Relaxed structures: HfZrSi2O8

One point defect at a time was put into HfZrSi2O8: O vacancy (site 2 of 2); Si vacancy (site 1 of 2); Si vacancy (site 2 of 2). The perfect cell has 36 atoms. Its lattice was held, and the atoms relaxed.

A neutral O vacancy (site 2 of 2) in HfZrSi2O8 (I-4m2), 36-atom cell, relaxed in PBEsol (VASP):
35
Lattice="-6.5895 0 0 0 -6.5895 0 -3.2948 3.2948 8.9599" pbc="T T T"
Si -3.298 -3.295 0.003
Zr -6.542 0 0.033
O -4.437 0 0.393
O -4.531 -3.295 1.072
O -2.07 -3.295 1.076
Si -3.064 0 1.394
Hf -6.598 -3.295 1.493
O -6.594 -5.37 1.9
O -6.594 -1.22 1.9
O -3.254 -5.383 2.567
O -3.254 -1.206 2.567
Zr -3.307 -3.295 2.98
Si -6.589 0 2.989
O -7.817 -3.295 3.391
O -5.397 -3.295 3.377
O -7.807 0 4.074
O -5.365 0 4.063
Hf -3.297 0 4.439
Si -6.604 -3.295 4.475
O -3.352 -4.521 4.915
O -3.352 -2.069 4.915
O -6.599 -4.504 5.573
O -6.599 -2.086 5.573
Si -3.361 -3.295 5.998
Zr -6.587 0 5.974
O -8.67 0 6.383
O -4.515 0 6.377
O -8.699 -3.295 7.056
O -4.552 -3.295 7.15
Hf -6.642 -3.295 7.451
Si -3.302 0 7.464
O -6.58 -1.232 7.887
O -6.58 1.232 7.887
O -3.308 -1.216 8.564
O -3.308 1.216 8.564
